Tetragonal Pb5OS4 from first principles

The starting structure is that of PbS (Fm-3m), with 1/5 of the S replaced by O in one ordered arrangement.

Method
PBEsol: plane-wave DFT (VASP), gave the structure
MACE-MPA-0: machine-learned potential, relaxed for itself

Computing times, on virtual CPUs of a shared server
Method | k-points | One run
PBEsol (VASP) | 6×6×6 | 2.5 min on 2 CPUs
SCAN (VASP) | 6×6×6 | 5.7 min on 2 CPUs
MACE-MPA-0 | n/a | under 1 s on 1 CPU
One run is the wall time to compute the 10-atom cell from scratch, at fixed geometry with those k-points, plus any analysis of its bands, orbitals and charges, which differs between methods.

A machine-learned potential finds that this structure, once disturbed, distorts and gains at least 67 meV per atom. The formation energy's elemental references include the S8 molecule.

Structure
Tetragonal, I4/mmm (No. 139), with a = 4.101 Å, c = 28.601 Å
O 2b (0, 0, 1/2)
S 4e (0, 0, 0.0992), 4e (0, 0, 0.3043)
Pb 4e (0, 0, 0.4114), 2a (0, 0, 0), 4e (0, 0, 0.2002)

Properties
Property | Method and value
Formation energy (eV/atom) | PBEsol gives −0.569, MACE-MPA-0 gives −0.583
Volume per atom (Å³) | PBEsol gives 24.05, MACE-MPA-0 gives 25.62
Bulk modulus (GPa) | MACE-MPA-0 gives 48

It has no band gap in PBEsol.

Stability
At 0 K, MACE-MPA-0 finds it unstable, with imaginary vibration at the zone centre (down to 169i cm⁻¹).